Relaxed structures: RbTlO

One point defect at a time was put into RbTlO: O vacancy; Rb vacancy; O interstitial. The perfect cell has 36 atoms. Its lattice was held, and the atoms relaxed.

RbTlO (C2/m), relaxed in r2SCAN:
{"group": "C2/m", "cell": {"a": 13.601, "b": 3.686, "c": 6.427, "beta": 106.78}, "sites": [["O", "4i", 0.2493, 0, 0.7906], ["Rb", "4i", 0.1255, 0, 0.3443], ["Tl", "4i", 0.144, 0.5, 0.8529]]}

RbTlO (C2/m), relaxed in PBEsol:
{"group": "C2/m", "cell": {"a": 13.416, "b": 3.665, "c": 6.382, "beta": 106.75}, "sites": [["O", "4i", 0.2492, 0, 0.7874], ["Rb", "4i", 0.1249, 0, 0.3432], ["Tl", "4i", 0.1431, 0.5, 0.8519]]}

RbTlO (C2/m), relaxed in r2SCAN+rVV10:
{"group": "C2/m", "cell": {"a": 13.408, "b": 3.645, "c": 6.362, "beta": 106.74}, "sites": [["O", "4i", 0.2488, 0, 0.7895], ["Rb", "4i", 0.1239, 0, 0.344], ["Tl", "4i", 0.1421, 0.5, 0.8523]]}

A neutral O vacancy in RbTlO (C2/m), 36-atom cell, relaxed in r2SCAN:
35
Lattice="4.9418 5.5284 6.1567 -4.9418 5.5284 -6.1567 -8.6595 -5.5284 6.1487" pbc="T T T"
Rb -3.942 5.528 -4.194
O -2.981 1.845 -1.28
Tl -4.527 3.703 -0.899
Tl -2.325 5.528 0.729
Tl -9.042 0 0.914
Tl -2.231 1.852 0.924
Tl -9.034 3.693 0.907
Tl -2.231 9.205 0.924
O -3.761 0 1.303
O -10.594 1.834 1.305
O -3.818 3.674 1.319
O -3.818 7.382 1.319
Rb -5.739 -1.827 2.125
Rb -5.739 1.827 2.125
Rb 1.051 3.686 2.148
Rb -5.75 5.528 2.128
Rb 1.051 7.371 2.148
Rb -9.631 -1.928 3.981
Rb -2.911 0 4.05
Rb -9.631 1.928 3.981
Rb -2.935 3.706 4.03
Rb -2.935 7.35 4.03
O -4.885 -1.845 4.879
O -4.885 1.845 4.879
O 1.961 3.683 4.877
O -4.904 5.528 4.887
Tl -6.425 -3.675 5.254
Tl -6.436 0 5.257
Tl 0.415 1.825 5.258
Tl -6.425 3.675 5.254
Tl 0.385 5.528 5.264
Tl -4.093 1.835 7.063
O -5.652 0 7.445
O -5.653 3.694 7.462
Rb -4.789 0 10.188

A neutral O vacancy in RbTlO (C2/m), 36-atom cell, relaxed in PBEsol:
35
Lattice="4.8696 5.498 6.11 -4.8696 5.498 -6.11 -8.5462 -5.498 6.1126" pbc="T T T"
Rb -3.887 5.498 -4.159
O -2.935 1.84 -1.291
Tl -4.474 3.69 -0.896
Tl -2.286 5.498 0.733
Tl -8.909 0 0.92
Tl -2.191 1.845 0.921
Tl -8.9 3.672 0.914
Tl -2.191 9.151 0.921
O -3.715 0 1.313
O -10.456 1.823 1.324
O -3.773 3.662 1.329
O -3.773 7.334 1.329
Rb -5.668 -1.817 2.109
Rb -5.668 1.817 2.109
Rb 1.03 3.665 2.123
Rb -5.686 5.498 2.115
Rb 1.03 7.331 2.123
Rb -9.496 -1.912 3.965
Rb -2.865 0 4.028
Rb -9.496 1.912 3.965
Rb -2.894 3.685 4.013
Rb -2.894 7.311 4.013
O -4.814 -1.835 4.829
O -4.814 1.835 4.829
O 1.935 3.658 4.819
O -4.836 5.498 4.838
Tl -6.352 -3.654 5.218
Tl -6.36 0 5.219
Tl 0.396 1.809 5.214
Tl -6.352 3.654 5.218
Tl 0.367 5.498 5.218
Tl -4.03 1.826 7.024
O -5.585 0 7.416
O -5.587 3.675 7.434
Rb -4.725 0 10.127

A neutral O vacancy in RbTlO (C2/m), 36-atom cell, relaxed in r2SCAN+rVV10:
35
Lattice="4.8694 5.4669 6.0935 -4.8694 5.4669 -6.0935 -8.5384 -5.4669 6.0902" pbc="T T T"
Rb -3.896 5.467 -4.136
O -2.946 1.827 -1.275
Tl -4.488 3.669 -0.894
Tl -2.274 5.467 0.714
Tl -8.886 0 0.909
Tl -2.179 1.833 0.917
Tl -8.878 3.651 0.905
Tl -2.179 9.101 0.917
O -3.707 0 1.295
O -10.437 1.814 1.303
O -3.762 3.634 1.314
O -3.762 7.3 1.314
Rb -5.68 -1.806 2.107
Rb -5.68 1.806 2.107
Rb 1.015 3.648 2.119
Rb -5.691 5.467 2.11
Rb 1.015 7.286 2.119
Rb -9.482 -1.899 3.951
Rb -2.848 0 4.011
Rb -9.482 1.899 3.951
Rb -2.874 3.666 3.991
Rb -2.874 7.268 3.991
O -4.817 -1.825 4.824
O -4.817 1.825 4.824
O 1.924 3.64 4.819
O -4.839 5.467 4.833
Tl -6.358 -3.634 5.202
Tl -6.366 0 5.204
Tl 0.382 1.798 5.199
Tl -6.358 3.634 5.202
Tl 0.351 5.467 5.206
Tl -4.009 1.816 6.998
O -5.566 0 7.38
O -5.568 3.652 7.397
Rb -4.703 0 10.092

A neutral Rb vacancy in RbTlO (C2/m), 36-atom cell, relaxed in r2SCAN:
35
Lattice="4.9418 5.5284 6.1567 -4.9418 5.5284 -6.1567 -8.6595 -5.5284 6.1487" pbc="T T T"
O -3.065 1.85 -1.301
O -3.053 5.528 -1.117
Tl -4.59 3.726 -0.871
Tl -9.001 3.756 0.848
Tl -8.989 0 0.884
Tl -2.233 1.859 0.89
Tl -2.233 9.198 0.89
Tl -2.261 5.528 1.018
O -10.404 1.916 1.206
O -3.767 0 1.253
O -3.791 3.694 1.346
O -3.791 7.363 1.346
Rb -5.735 -1.84 2.117
Rb -5.735 1.84 2.117
Rb 1.068 3.513 2.093
Rb -5.752 5.528 2.141
Rb 1.068 7.544 2.093
Rb -9.845 -1.781 3.966
Rb -2.879 0 3.983
Rb -9.845 1.781 3.966
Rb -2.928 3.664 4.069
Rb -2.928 7.393 4.069
O -4.893 -1.803 4.839
O -4.893 1.803 4.839
O 1.877 3.679 4.856
O -4.869 5.528 4.86
Tl 0.383 5.528 5.224
Tl -6.414 -3.711 5.282
Tl -6.46 0 5.251
Tl 0.352 1.803 5.285
Tl -6.414 3.711 5.282
Tl -4.059 1.773 7.005
O -5.645 0 7.439
O -5.462 3.612 7.363
Rb -4.808 0 10.191

A neutral Rb vacancy in RbTlO (C2/m), 36-atom cell, relaxed in PBEsol:
35
Lattice="4.8696 5.498 6.11 -4.8696 5.498 -6.11 -8.5462 -5.498 6.1126" pbc="T T T"
Rb -7.757 1.854 -2.059
O -3.025 1.842 -1.312
O -3.005 5.498 -1.12
Tl -4.539 3.705 -0.861
Tl -8.866 3.742 0.849
Tl -8.854 0 0.891
Tl -2.192 1.849 0.888
Tl -2.192 9.147 0.888
Tl -2.217 5.498 1.022
O -10.257 1.908 1.224
O -3.718 0 1.265
O -3.743 3.671 1.362
O -3.743 7.325 1.362
Rb -5.664 -1.831 2.098
Rb -5.664 1.831 2.098
Rb 1.049 3.496 2.068
Rb -5.677 5.498 2.125
Rb 1.049 7.501 2.068
Rb -9.707 -1.772 3.956
Rb -2.843 0 3.963
Rb -9.707 1.772 3.956
Rb -2.887 3.644 4.051
O -4.83 -1.795 4.788
O -4.83 1.795 4.788
O 1.845 3.656 4.798
O -4.801 5.498 4.813
Tl -6.341 -3.69 5.246
Tl -6.39 0 5.209
Tl 0.331 1.793 5.249
Tl -6.341 3.69 5.246
Tl 0.357 5.498 5.185
Tl -3.996 1.756 6.959
O -5.387 3.59 7.334
O -5.583 0 7.407
Rb -4.752 0 10.128

A neutral Rb vacancy in RbTlO (C2/m), 36-atom cell, relaxed in r2SCAN+rVV10:
35
Lattice="4.8694 5.4669 6.0935 -4.8694 5.4669 -6.0935 -8.5384 -5.4669 6.0902" pbc="T T T"
O -3.025 1.831 -1.289
O -3.006 5.467 -1.122
Tl -4.538 3.685 -0.868
Tl -8.855 3.709 0.847
Tl -8.85 0 0.88
Tl -2.174 1.829 0.887
Tl -2.174 9.104 0.887
Tl -2.185 5.467 1.003
O -10.267 1.884 1.205
O -3.712 0 1.254
O -3.721 3.648 1.337
O -3.721 7.286 1.337
Rb -5.673 -1.821 2.093
Rb -5.673 1.821 2.093
Rb 1.035 3.477 2.075
Rb -5.679 5.467 2.112
Rb 1.035 7.457 2.075
Rb -9.677 -1.766 3.937
Rb -2.824 0 3.949
Rb -9.677 1.766 3.937
Rb -2.872 3.624 4.032
Rb -2.872 7.31 4.032
O -4.837 -1.784 4.787
O -4.837 1.784 4.787
O 1.845 3.636 4.804
O -4.814 5.467 4.801
Tl -6.361 -3.67 5.226
Tl -6.397 0 5.198
Tl 0.331 1.782 5.226
Tl -6.361 3.67 5.226
Tl 0.343 5.467 5.171
Tl -3.985 1.758 6.94
O -5.398 3.583 7.298
O -5.569 0 7.375
Rb -4.727 0 10.093

A neutral O interstitial in RbTlO (C2/m), 36-atom cell, relaxed in r2SCAN:
37
Lattice="4.9418 5.5284 6.1567 -4.9418 5.5284 -6.1567 -8.6595 -5.5284 6.1487" pbc="T T T"
Rb -3.947 5.6 -4.047
Rb -7.837 1.852 -2.054
O -3.04 5.553 -1.279
O -2.92 1.852 -1.237
Tl -4.581 3.773 -0.955
Tl -2.445 1.852 0.839
Tl -9.008 -0.005 0.887
Tl -9.008 3.709 0.887
Tl -2.19 5.543 0.903
Tl -2.19 9.218 0.903
O -3.807 0.02 1.233
O -3.807 3.684 1.233
O -10.525 1.852 1.278
O -3.651 7.38 1.395
Rb 0.995 3.632 2.11
Rb 1.119 7.38 2.101
Rb -5.687 -1.849 2.164
Rb -5.791 1.852 2.163
Rb -5.687 5.553 2.164
O -1.161 1.852 2.412
Rb -9.686 -1.783 3.983
Rb -2.821 0.073 3.997
Rb -9.759 1.852 3.998
Rb -2.821 3.631 3.997
O -4.877 -1.84 4.869
O -4.869 1.852 4.865
O 1.902 3.679 4.877
O -4.877 5.544 4.869
Tl 0.361 5.46 5.202
Tl -6.419 -3.676 5.276
Tl -6.405 0.008 5.257
Tl 0.341 1.852 5.342
Tl -6.405 3.696 5.257
Tl -4.051 1.852 7.043
O -5.609 0.015 7.442
O -5.609 3.688 7.442
Rb -4.744 -0.041 10.14

A neutral O interstitial in RbTlO (C2/m), 36-atom cell, relaxed in PBEsol:
37
Lattice="4.8696 5.498 6.11 -4.8696 5.498 -6.11 -8.5462 -5.498 6.1126" pbc="T T T"
Rb -3.89 5.562 -4.025
Rb -7.728 1.842 -2.031
O -2.989 5.522 -1.293
O -2.868 1.842 -1.228
Tl -4.522 3.74 -0.956
Tl -8.877 -0.006 0.892
Tl -2.408 1.842 0.862
Tl -8.877 3.689 0.892
Tl -2.158 5.514 0.901
Tl -2.158 9.166 0.901
O -3.767 0.018 1.246
O -3.767 3.666 1.246
O -10.385 1.842 1.293
O -3.618 7.34 1.402
Rb -5.624 -1.84 2.142
Rb -5.729 1.842 2.148
Rb 0.979 3.62 2.085
Rb -5.624 5.524 2.142
Rb 1.098 7.34 2.076
O -1.129 1.842 2.446
Rb -9.542 -1.775 3.968
Rb -2.783 0.067 3.982
Rb -9.62 1.842 3.984
Rb -2.783 3.616 3.982
O -4.813 -1.831 4.819
O -4.804 1.842 4.814
O 1.881 3.659 4.817
O -4.813 5.515 4.819
Tl -6.346 -3.656 5.235
Tl -6.333 0.009 5.218
Tl -6.333 3.675 5.218
Tl 0.348 5.442 5.154
Tl 0.321 1.842 5.282
Tl -3.987 1.842 6.999
O -5.539 0.02 7.411
O -5.539 3.663 7.411
Rb -4.673 -0.04 10.078

A neutral O interstitial in RbTlO (C2/m), 36-atom cell, relaxed in r2SCAN+rVV10:
37
Lattice="4.8694 5.4669 6.0935 -4.8694 5.4669 -6.0935 -8.5384 -5.4669 6.0902" pbc="T T T"
Rb -3.884 5.525 -4.009
Rb -7.709 1.831 -2.031
O -3.002 5.491 -1.277
O -2.885 1.831 -1.235
Tl -4.544 3.727 -0.948
Tl -2.384 1.831 0.83
Tl -8.852 -0.006 0.88
Tl -8.852 3.669 0.88
Tl -2.137 5.479 0.896
Tl -2.137 9.117 0.896
O -3.751 0.014 1.228
O -3.751 3.649 1.228
O -10.362 1.831 1.277
O -3.594 7.298 1.386
Rb -5.63 -1.832 2.133
Rb -5.721 1.831 2.134
Rb 0.986 3.605 2.084
Rb -5.63 5.495 2.133
Rb 1.081 7.298 2.086
O -1.13 1.831 2.424
Rb -9.53 -1.764 3.954
Rb -2.782 0.06 3.965
Rb -9.597 1.831 3.972
Rb -2.782 3.603 3.965
O -4.822 -1.822 4.814
O -4.808 1.831 4.812
O 1.867 3.639 4.817
O -4.822 5.485 4.814
Tl 0.326 5.402 5.145
Tl -6.359 -3.636 5.227
Tl -6.344 0.01 5.203
Tl -6.344 3.652 5.203
Tl 0.307 1.831 5.275
Tl -3.97 1.831 6.978
O -5.524 0.016 7.375
O -5.524 3.646 7.375
Rb -4.66 -0.041 10.048
